Relaxed structures: Y8PtP3Te4

The amount of Cl in Y8PtP3Te4 was varied, by putting it in place of one Te atom (site 1 of 2) in cells of 64 and 16 atoms. In each cell the atoms and the lattice relaxed.

Y8PtP3Te4 (R-3m), relaxed in PBEsol (GPAW):
{"group": "R-3m", "cell": {"a": 8.2, "c": 20.744}, "sites": [["P", "9e", 0, 0.5, 0], ["Pt", "3a", 0, 0, 0], ["Te", "3b", 0, 0, 0.5], ["Te", "9d", 0, 0.5, 0.5], ["Y", "6c", 0, 0, 0.2628], ["Y", "18h", 0.002, 0.501, 0.2617]]}

Cl substituting for Te (site 1 of 2) in Y8PtP3Te4 (R-3m), 6.25% Cl, relaxed in r2SCAN (VASP):
{"group": "R-3m", "cell": {"a": 16.636, "c": 21.058}, "sites": [["Cl", "3b", 0, 0, 0.5], ["P", "18f", 0, 0.25, 0], ["P", "18h", 0.083, 0.1661, 0.6662], ["Pt", "3a", 0, 0, 0], ["Pt", "9e", 0, 0.5, 0], ["Te", "9d", 0, 0.5, 0.5], ["Te", "18g", 0, 0.2475, 0.5], ["Te", "18h", 0.0834, 0.1668, 0.1663], ["Y", "6c", 0, 0, 0.2629], ["Y", "18h", 0.0001, 0.5, 0.7365], ["Y", "18h", 0.0833, 0.1667, 0.9292], ["Y", "18h", 0.0845, 0.169, 0.4025], ["Y", "36i", 0.0006, 0.2504, 0.2623]]}

Cl substituting for Te (site 1 of 2) in Y8PtP3Te4 (R-3m), 6.25% Cl, relaxed in PBEsol (GPAW):
{"group": "R-3m", "cell": {"a": 16.362, "c": 20.744}, "sites": [["Cl", "3b", 0, 0, 0.5], ["P", "18f", 0, 0.2501, 0], ["P", "18h", 0.0832, 0.1664, 0.666], ["Pt", "3a", 0, 0, 0], ["Pt", "9e", 0, 0.5, 0], ["Te", "9d", 0, 0.5, 0.5], ["Te", "18g", 0, 0.2484, 0.5], ["Te", "18h", 0.0833, 0.1666, 0.1666], ["Y", "6c", 0, 0, 0.2632], ["Y", "18h", 0.0001, 0.5, 0.737], ["Y", "18h", 0.0826, 0.1652, 0.4046], ["Y", "18h", 0.084, 0.168, 0.9284], ["Y", "36i", 0.0008, 0.2503, 0.7382]]}

Cl substituting for Te (site 1 of 2) in Y8PtP3Te4 (R-3m), 25% Cl, relaxed in r2SCAN (VASP):
{"group": "R-3m", "cell": {"a": 8.272, "c": 21.052}, "sites": [["Cl", "3b", 0, 0, 0.5], ["P", "9e", 0, 0.5, 0], ["Pt", "3a", 0, 0, 0], ["Te", "9d", 0, 0.5, 0.5], ["Y", "6c", 0, 0, 0.2637], ["Y", "18h", 0.0044, 0.5022, 0.7364]]}

Cl substituting for Te (site 1 of 2) in Y8PtP3Te4 (R-3m), 25% Cl, relaxed in PBEsol (GPAW):
{"group": "R-3m", "cell": {"a": 8.129, "c": 20.68}, "sites": [["Cl", "3b", 0, 0, 0.5], ["P", "9e", 0, 0.5, 0], ["Pt", "3a", 0, 0, 0], ["Te", "9d", 0, 0.5, 0.5], ["Y", "6c", 0, 0, 0.2635], ["Y", "18h", 0.0019, 0.501, 0.2622]]}
